Tetragonal Ti2AgAl5 from first principles

Ti2AgAl5 was built from Mo2AgAl5 (P4/mmm; itself made from W2CuAl5 by substitution) by replacing Mo by Ti.

VASP relaxed the cell in PBEsol, with PBE PAW potentials (Al, Ti_sv, Ag), a 450 eV cutoff, Gaussian smearing of 0.1 eV. A copy was also relaxed with the machine-learned potential PET-OMAD-S.

Computing times, on virtual CPUs of a shared Intel Xeon server
Method | k-points | One run
PBEsol (VASP) | 10×10×5 | 1.9 min on 1 CPU
PET-OMAD-S | n/a | under 1 s on 1 CPU
One run is the wall time to compute the 8-atom cell from scratch, at fixed geometry with those k-points, plus any analysis of its bands, orbitals and charges, which differs between methods.

The thermal expansion is from quasi-harmonic theory to first order, for the perfect crystal. Against 85 measured crystals, PBEsol's mean coefficient was typically 8% off in insulators and 12% in metals, mostly too low, and one time in ten a quarter off or more. The phonons were computed in supercells, with k-meshes of their own and a smearing of 0.3 eV. The heat capacity is that of harmonic phonons and any free electrons at the static lattice, with the work of expansion. Against 97 measured crystals, PBEsol's heat capacity was typically 1.5% off, and one time in ten 5% or more.

The crystal is tetragonal (P4/mmm). Its primitive cell in fractional coordinates:
a, b, c = 3.88, 3.88, 8.519 Å; α, β, γ = 90°, 90°, 90°
Al 0 0.5 0.2512
Al 0.5 0 0.7488
Al 0.5 0 0.2512
Al 0 0.5 0.7488
Al 0.5 0.5 0
Ti 0 0 0
Ti 0.5 0.5 0.5
Ag 0 0 0.5

Property | Method and value
Formation energy (eV/atom) | PBEsol gives −0.213, PET-OMAD-S gives −0.229
Volume per atom (Å³) | PBEsol gives 16.03, PET-OMAD-S gives 16.03
Mean linear thermal expansion coefficient at 300 K (10⁻⁶/K) | PBEsol gives 14.8
Heat capacity at constant pressure at 300 K (J/(K·mol of atoms)) | PBEsol gives 23.9

It has no band gap in PBEsol, and the states at the Fermi level are mainly Ti d.

At 0 K, PBEsol finds no imaginary vibration at the zone centre, though PET-OMAD-S finds it unstable, with imaginary vibration in a supercell of 32 atoms (down to 35i cm⁻¹).